Relaxed structures: Sr3Cu2Zn2As4

In Sr3Cu2Zn2As4, one Cu atom in 6 was replaced by Ni or Hg. All runs used one cell of 33 atoms, in which the atoms and the lattice relaxed.

Sr3Cu2Zn2As4 (P-3m1), relaxed in HSE06:
{"group": "P-3m1", "cell": {"a": 4.264, "c": 15.794}, "sites": [["As", "2d", "1/3", "2/3", 0.1351], ["As", "2d", "1/3", "2/3", 0.6054], ["Cu", "2d", "1/3", "2/3", 0.8641], ["Sr", "1a", 0, 0, 0], ["Sr", "2c", 0, 0, 0.2701], ["Zn", "2d", "1/3", "2/3", 0.4406]]}

Sr3Cu2Zn2As4 (P-3m1), relaxed in HSE12:
{"group": "P-3m1", "cell": {"a": 4.263, "c": 15.768}, "sites": [["As", "2d", "1/3", "2/3", 0.3945], ["As", "2d", "1/3", "2/3", 0.865], ["Cu", "2d", "1/3", "2/3", 0.1358], ["Sr", "1a", 0, 0, 0], ["Sr", "2c", 0, 0, 0.27], ["Zn", "2d", "1/3", "2/3", 0.5593]]}

Ni substituting for Cu in Sr3Cu2Zn2As4 (P-3m1), 1 in 6, relaxed in r2SCAN:
{"group": "P31m", "cell": {"a": 7.292, "c": 15.941}, "sites": [["As", "1a", 0, 0, 0.1378], ["As", "1a", 0, 0, 0.6021], ["As", "2b", "1/3", "2/3", 0.1357], ["As", "2b", "1/3", "2/3", 0.6042], ["As", "3c", 0, 0.6662, 0.3957], ["As", "3c", 0, 0.6719, 0.8642], ["Cu", "2b", "1/3", "2/3", 0.8634], ["Cu", "3c", 0, 0.6662, 0.1366], ["Ni", "1a", 0, 0, 0.8635], ["Sr", "3c", 0, 0.3294, 0.7288], ["Sr", "3c", 0, 0.3295, 0.9989], ["Sr", "3c", 0, 0.3332, 0.2723], ["Zn", "1a", 0, 0, 0.4409], ["Zn", "2b", "1/3", "2/3", 0.4416], ["Zn", "3c", 0, 0.6658, 0.5589]]}

Ni substituting for Cu in Sr3Cu2Zn2As4 (P-3m1), 1 in 6, relaxed in PBEsol:
{"group": "P31m", "cell": {"a": 7.234, "c": 15.741}, "sites": [["As", "1a", 0, 0, 0.397], ["As", "1a", 0, 0, 0.8623], ["As", "2b", "1/3", "2/3", 0.3947], ["As", "2b", "1/3", "2/3", 0.8645], ["As", "3c", 0, 0.3282, 0.1357], ["As", "3c", 0, 0.3338, 0.6052], ["Cu", "2b", "1/3", "2/3", 0.137], ["Cu", "3c", 0, 0.3338, 0.8632], ["Ni", "1a", 0, 0, 0.1369], ["Sr", "3c", 0, 0.6668, 0.7278], ["Sr", "3c", 0, 0.6705, 0.0015], ["Sr", "3c", 0, 0.6707, 0.2709], ["Zn", "1a", 0, 0, 0.5594], ["Zn", "2b", "1/3", "2/3", 0.5584], ["Zn", "3c", 0, 0.3343, 0.4408]]}

Ni substituting for Cu in Sr3Cu2Zn2As4 (P-3m1), 1 in 6, relaxed in HSE06:
{"group": "P31m", "cell": {"a": 7.339, "c": 15.912}, "sites": [["As", "1a", 0, 0, 0.397], ["As", "1a", 0, 0, 0.8624], ["As", "2b", "1/3", "2/3", 0.3946], ["As", "2b", "1/3", "2/3", 0.8649], ["As", "3c", 0, 0.3269, 0.1353], ["As", "3c", 0, 0.3338, 0.6054], ["Cu", "2b", "1/3", "2/3", 0.1362], ["Cu", "3c", 0, 0.3339, 0.8638], ["Ni", "1a", 0, 0, 0.1361], ["Sr", "3c", 0, 0.6668, 0.7287], ["Sr", "3c", 0, 0.6709, 0.001], ["Sr", "3c", 0, 0.6712, 0.2704], ["Zn", "1a", 0, 0, 0.5593], ["Zn", "2b", "1/3", "2/3", 0.5585], ["Zn", "3c", 0, 0.3343, 0.441]]}

Ni substituting for Cu in Sr3Cu2Zn2As4 (P-3m1), 1 in 6, relaxed in HSE12:
{"group": "P31m", "cell": {"a": 7.336, "c": 15.883}, "sites": [["As", "1a", 0, 0, 0.1376], ["As", "1a", 0, 0, 0.603], ["As", "2b", "1/3", "2/3", 0.135], ["As", "2b", "1/3", "2/3", 0.6055], ["As", "3c", 0, 0.6662, 0.3946], ["As", "3c", 0, 0.6732, 0.8647], ["Cu", "2b", "1/3", "2/3", 0.8639], ["Cu", "3c", 0, 0.6661, 0.1361], ["Ni", "1a", 0, 0, 0.8641], ["Sr", "3c", 0, 0.3287, 0.7297], ["Sr", "3c", 0, 0.329, 0.999], ["Sr", "3c", 0, 0.3332, 0.2712], ["Zn", "1a", 0, 0, 0.4407], ["Zn", "2b", "1/3", "2/3", 0.4415], ["Zn", "3c", 0, 0.6657, 0.559]]}

Hg substituting for Cu in Sr3Cu2Zn2As4 (P-3m1), 1 in 6, relaxed in r2SCAN:
{"group": "P31m", "cell": {"a": 7.389, "c": 15.939}, "sites": [["As", "1a", 0, 0, 0.1378], ["As", "1a", 0, 0, 0.6021], ["As", "2b", "1/3", "2/3", 0.1384], ["As", "2b", "1/3", "2/3", 0.602], ["As", "3c", 0, 0.6429, 0.8604], ["As", "3c", 0, 0.6667, 0.3957], ["Cu", "2b", "1/3", "2/3", 0.8629], ["Cu", "3c", 0, 0.667, 0.1381], ["Hg", "1a", 0, 0, 0.8779], ["Sr", "3c", 0, 0.3316, 0.7237], ["Sr", "3c", 0, 0.3332, 0.2721], ["Sr", "3c", 0, 0.3368, 0.0052], ["Zn", "1a", 0, 0, 0.439], ["Zn", "2b", "1/3", "2/3", 0.4396], ["Zn", "3c", 0, 0.6663, 0.5572]]}

Hg substituting for Cu in Sr3Cu2Zn2As4 (P-3m1), 1 in 6, relaxed in PBEsol:
{"group": "P31m", "cell": {"a": 7.326, "c": 15.739}, "sites": [["As", "1a", 0, 0, 0.1368], ["As", "1a", 0, 0, 0.6033], ["As", "2b", "1/3", "2/3", 0.1385], ["As", "2b", "1/3", "2/3", 0.6027], ["As", "3c", 0, 0.6439, 0.8619], ["As", "3c", 0, 0.6668, 0.3948], ["Cu", "2b", "1/3", "2/3", 0.8631], ["Cu", "3c", 0, 0.6669, 0.1386], ["Hg", "1a", 0, 0, 0.8722], ["Sr", "3c", 0, 0.3332, 0.2721], ["Sr", "3c", 0, 0.3332, 0.7235], ["Sr", "3c", 0, 0.3366, 0.0057], ["Zn", "1a", 0, 0, 0.4387], ["Zn", "2b", "1/3", "2/3", 0.4389], ["Zn", "3c", 0, 0.6667, 0.5577]]}

Hg substituting for Cu in Sr3Cu2Zn2As4 (P-3m1), 1 in 6, relaxed in HSE06:
{"group": "P31m", "cell": {"a": 7.432, "c": 15.931}, "sites": [["As", "1a", 0, 0, 0.1373], ["As", "1a", 0, 0, 0.6032], ["As", "2b", "1/3", "2/3", 0.1379], ["As", "2b", "1/3", "2/3", 0.6029], ["As", "3c", 0, 0.6462, 0.8612], ["As", "3c", 0, 0.6667, 0.3946], ["Cu", "2b", "1/3", "2/3", 0.8631], ["Cu", "3c", 0, 0.6671, 0.138], ["Hg", "1a", 0, 0, 0.8777], ["Sr", "3c", 0, 0.3322, 0.7242], ["Sr", "3c", 0, 0.3331, 0.2715], ["Sr", "3c", 0, 0.3371, 0.0054], ["Zn", "1a", 0, 0, 0.439], ["Zn", "2b", "1/3", "2/3", 0.4394], ["Zn", "3c", 0, 0.6664, 0.5572]]}

Hg substituting for Cu in Sr3Cu2Zn2As4 (P-3m1), 1 in 6, relaxed in HSE12:
{"group": "P31m", "cell": {"a": 7.427, "c": 15.913}, "sites": [["As", "1a", 0, 0, 0.1375], ["As", "1a", 0, 0, 0.6031], ["As", "2b", "1/3", "2/3", 0.1378], ["As", "2b", "1/3", "2/3", 0.6029], ["As", "3c", 0, 0.647, 0.8612], ["As", "3c", 0, 0.6667, 0.3946], ["Cu", "2b", "1/3", "2/3", 0.8631], ["Cu", "3c", 0, 0.6671, 0.138], ["Hg", "1a", 0, 0, 0.878], ["Sr", "3c", 0, 0.3321, 0.7242], ["Sr", "3c", 0, 0.333, 0.2715], ["Sr", "3c", 0, 0.337, 0.0054], ["Zn", "1a", 0, 0, 0.4391], ["Zn", "2b", "1/3", "2/3", 0.4395], ["Zn", "3c", 0, 0.6664, 0.5571]]}
